Trigonal Hf2GaZn3 from first principles

This crystal was built from Hf2GaAl3 (R-3m) by replacing Al by Zn.

How was it computed?
Structure relaxed by r2SCAN in our DFT code. Relaxed separately: PBEsol (our DFT code).

Computing times, on virtual CPUs of a shared Intel Xeon server
Method | k-points | One run
r2SCAN (our DFT code) | 9×9×9 | 1.7 min on 1 CPU
PBEsol (our DFT code) | 9×9×9 | 68 s on 1 CPU
v2-sregTM (VASP) | 9×9×9 | not given
MS2 (GPAW) | 9×9×9 | not given
HSE06 (our DFT code) | 7×7×7 | 60 s on 4 CPUs
One run is the wall time to compute the 6-atom cell from scratch, at fixed geometry with those k-points, plus any analysis of its bands, orbitals and charges, which differs between methods.

The plasma energy is the unscreened one, from the bands' slopes on the Fermi surface, which was sampled on a fine grid of its own, and not on the k-mesh. It is not the plasmon's energy, which is shifted by transitions between bands. Among metals that have been measured, Drude fits to optical data mostly come within 10% of such values for simple and noble metals. They are up to about 40% lower for transition metals and their compounds, and lower still for strongly correlated ones. The mean over directions is a root mean square. Spin-orbit coupling can matter with Hf: in tests on metals with 5d elements, it lowered the plasma energy by 5% typically and 17% at most. The resistivity is only the part that phonons cause in a perfect, ordered crystal, by the Boltzmann equation with harmonic phonons and no thermal expansion. In tests, half of 74 compounds measured 1.1 to 2 times r2SCAN's value, or 1.2 to 2.1 times PBEsol's, in part from their defects. A quarter measured more, carbides often several times as much, and a few about a third less than was computed. Spin-orbit coupling is left out, and can matter with Hf: in tests with Ta, W, Re, Ir and Pt, leaving it out put the resistivity 4 to 36% low. The mean over directions is the inverse of the mean conductivity, and is near a polycrystal's value.

Where are the atoms?
The crystal is trigonal (R-3m). Its primitive cell in extended XYZ format, in Å:
6
Lattice="2.5631 1.4798 4.2594 -2.5631 1.4798 4.2594 0 -2.9596 4.2594" pbc="T T T"
Zn 0 -1.48 2.13
Zn 1.282 0.74 2.13
Zn -1.282 0.74 2.13
Ga 0 0 0
Hf 0 0 4.794
Hf 0 0 7.984

What does the calculation predict?
Method | Formation energy (eV/atom) | Volume per atom (Å³) | Resistivity from phonons at 300 K (mean over directions), in μΩ cm | Drude plasma energy (mean over directions), in eV
r2SCAN | −0.338 | 16.15 | 27.3 | 4.24
PBEsol | −0.327 | 15.86 | 34.0 | 3.96

It has no band gap in r2SCAN, and the states at the Fermi level are mainly Hf d. It has none in HSE06 either.

What is known of its stability?
At 0 K, r2SCAN finds no imaginary vibration in a supercell of 48 atoms.